Relaxed structures: SnGeSTe

In SnGeSTe, every Sn atom was replaced by Cr, Co, Pt or Pb. Each began in the structure of SnGeSTe, and the atoms and the lattice relaxed within its symmetry.

SnGeSTe (Cm), relaxed in PBEsol:
{"group": "Cm", "cell": {"a": 7.265, "b": 4.117, "c": 13.605, "beta": 100.77}, "sites": [["Ge", "2a", 0.0189, 0.5, 0.5287], ["Ge", "2a", 0.4948, 0.5, 0.975], ["S", "2a", 0.0887, 0.5, 0.8738], ["S", "2a", 0.3425, 0.5, 0.6341], ["Sn", "2a", 0.2469, 0.5, 0.2515], ["Sn", "2a", 0.2473, 0, 0.7522], ["Te", "2a", 0.1103, 0, 0.401], ["Te", "2a", 0.3457, 0, 0.1047]]}

SnGeSTe (Cm), relaxed in r2SCAN:
{"group": "Cm", "cell": {"a": 7.87, "b": 4.14, "c": 13.81, "beta": 104.24}, "sites": [["Ge", "2a", 0.0098, 0, 0.9753], ["Ge", "2a", 0.0379, 0.5, 0.5229], ["S", "2a", 0.07, 0.5, 0.8777], ["S", "2a", 0.326, 0.5, 0.6383], ["Sn", "2a", 0.2535, 0, 0.7508], ["Sn", "2a", 0.255, 0.5, 0.248], ["Te", "2a", 0.104, 0, 0.3985], ["Te", "2a", 0.339, 0, 0.1094]]}

SnGeSTe (Cm), relaxed in HSE06:
{"group": "Cm", "cell": {"a": 7.743, "b": 4.134, "c": 13.802, "beta": 103.58}, "sites": [["Ge", "2a", 0.0075, 0, 0.9757], ["Ge", "2a", 0.0344, 0.5, 0.5232], ["S", "2a", 0.0726, 0.5, 0.8778], ["S", "2a", 0.3279, 0.5, 0.6371], ["Sn", "2a", 0.2528, 0, 0.7507], ["Sn", "2a", 0.2545, 0.5, 0.2485], ["Te", "2a", 0.105, 0, 0.3989], ["Te", "2a", 0.3403, 0, 0.1091]]}

CoGeSTe (Cm), unstable to distortion according to a learned potential, relaxed in r2SCAN:
{"group": "Cm", "cell": {"a": 6.563, "b": 3.723, "c": 13.045, "beta": 98.72}, "sites": [["Co", "2a", 0.0292, 0.5, 0.7025], ["Co", "2a", 0.1892, 0.5, 0.2597], ["Ge", "2a", 0.4246, 0, 0.5262], ["Ge", "2a", 0.4443, 0.5, 0.9712], ["S", "2a", 0.0813, 0.5, 0.8738], ["S", "2a", 0.3465, 0.5, 0.6656], ["Te", "2a", 0.0526, 0, 0.3651], ["Te", "2a", 0.3273, 0, 0.157]]}

CoGeSTe (Cm), unstable to distortion according to a learned potential, relaxed in HSE06:
{"group": "Cm", "cell": {"a": 6.552, "b": 3.687, "c": 13.137, "beta": 98.12}, "sites": [["Co", "2a", 0.0377, 0.5, 0.7034], ["Co", "2a", 0.1827, 0.5, 0.2587], ["Ge", "2a", 0.4222, 0, 0.5301], ["Ge", "2a", 0.4467, 0.5, 0.9699], ["S", "2a", 0.0862, 0.5, 0.8735], ["S", "2a", 0.3542, 0.5, 0.6676], ["Te", "2a", 0.041, 0, 0.3613], ["Te", "2a", 0.3242, 0, 0.1565]]}

PtGeSTe (C2/m), unstable to distortion according to a learned potential, relaxed in r2SCAN:
{"group": "C2/m", "cell": {"a": 7.54, "b": 3.743, "c": 12.486, "beta": 101.43}, "sites": [["Ge", "4i", 0.2377, 0.5, 0.7254], ["Pt", "2b", 0, 0.5, 0], ["Pt", "2c", 0, 0, 0.5], ["S", "4i", 0.0457, 0.5, 0.3895], ["Te", "4i", 0.1647, 0, 0.8785]]}

PtGeSTe (C2/m), unstable to distortion according to a learned potential, relaxed in HSE06:
{"group": "C2/m", "cell": {"a": 7.583, "b": 3.704, "c": 12.489, "beta": 101.85}, "sites": [["Ge", "4i", 0.2434, 0.5, 0.726], ["Pt", "2b", 0, 0.5, 0], ["Pt", "2c", 0, 0, 0.5], ["S", "4i", 0.0405, 0.5, 0.3887], ["Te", "4i", 0.1659, 0, 0.88]]}

PbGeSTe (Cm), relaxed in r2SCAN:
{"group": "Cm", "cell": {"a": 7.861, "b": 4.194, "c": 14.064, "beta": 103.31}, "sites": [["Ge", "2a", 0.0137, 0, 0.9765], ["Ge", "2a", 0.0443, 0.5, 0.5236], ["Pb", "2a", 0.2385, 0, 0.7523], ["Pb", "2a", 0.2533, 0.5, 0.2484], ["S", "2a", 0.0718, 0.5, 0.8795], ["S", "2a", 0.3247, 0.5, 0.6353], ["Te", "2a", 0.1073, 0, 0.4012], ["Te", "2a", 0.3413, 0, 0.1042]]}

PbGeSTe (Cm), relaxed in HSE06:
{"group": "Cm", "cell": {"a": 7.757, "b": 4.188, "c": 14.053, "beta": 102.79}, "sites": [["Ge", "2a", 0.0109, 0, 0.9771], ["Ge", "2a", 0.0399, 0.5, 0.5235], ["Pb", "2a", 0.2403, 0, 0.7521], ["Pb", "2a", 0.2531, 0.5, 0.2489], ["S", "2a", 0.0745, 0.5, 0.88], ["S", "2a", 0.3263, 0.5, 0.6338], ["Te", "2a", 0.108, 0, 0.4015], ["Te", "2a", 0.342, 0, 0.1042]]}

CoGeSTe (Cm), held on the lattice of SnGeSTe, spin-polarized, relaxed in PBEsol:
{"group": "Cm", "cell": {"a": 7.267, "b": 4.115, "c": 13.598, "beta": 100.76}, "sites": [["Co", "2a", 0.2141, 0.5, 0.2822], ["Co", "2a", 0.4681, 0, 0.688], ["Ge", "2a", 0.053, 0.5, 0.5291], ["Ge", "2a", 0.3938, 0.5, 0.9407], ["S", "2a", 0.0349, 0.5, 0.859], ["S", "2a", 0.3126, 0.5, 0.6586], ["Te", "2a", 0.0658, 0, 0.3705], ["Te", "2a", 0.3526, 0, 0.193]]}
